AlYZn2 (Fm-3m)

This crystal was built from LaYAg2 (Fm-3m) by replacing La by Al, then replacing Ag by Zn.

Method
PBEsol: plane-wave DFT (VASP), gave the structure
HSE06: hybrid DFT (VASP), relaxed for itself
PET-OMAD-S: machine-learned potential, relaxed for itself
HSE03: hybrid DFT (VASP), relaxed for itself

Computing times, on virtual CPUs of a shared Intel Xeon server
Method | k-points | One run
PBEsol (VASP) | 9×9×9 | not given
r2SCAN (GPAW) | 9×9×9 | 1.7 min on 2 CPUs
OFR2 (VASP) | 9×9×9 | not given
HSE03 (VASP) | 8×8×8 | not given
HSE06 (VASP) | 8×8×8 | not given
PET-OMAD-S | n/a | under 1 s on 1 CPU
One run is the wall time to compute the 4-atom cell from scratch, at fixed geometry with those k-points, plus any analysis of its bands, orbitals and charges, which differs between methods. HSE03 (VASP) takes its exact exchange from every second k-point along each axis. HSE06 (VASP) takes its exact exchange from every second k-point along each axis.

HSE03 is the screened hybrid HSE with about the range that was first printed for it, which is shorter than HSE06's.

Structure
The crystal is cubic (Fm-3m). Its primitive cell in POSCAR format:
AlYZn2
1.0
0 3.2867 3.2867
3.2867 0 3.2867
3.2867 3.2867 0
Y Zn Al
1 2 1
Direct
0.5 0.5 0.5
0.25 0.25 0.25
0.75 0.75 0.75
0 0 0

Properties
Property | PBEsol | HSE06 | PET-OMAD-S | HSE03
Formation energy (eV/atom) | −0.318 | −0.317 | −0.334 | n/a
Volume per atom (Å³) | 17.75 | 18.43 | 17.76 | 18.46
Bulk modulus (GPa) | 80 | n/a | 75 | n/a
Shear modulus (GPa) | 25 | n/a | 27 | n/a
Debye temperature from elasticity (K) | 267 | n/a | 277 | n/a
Highest TO phonon at Γ (cm⁻¹) | 205 | n/a | 204 | n/a

It has no band gap in PBEsol. It has none in HSE03 or HSE06 either.

Stability
At 0 K, PBEsol finds no imaginary vibration at the zone centre.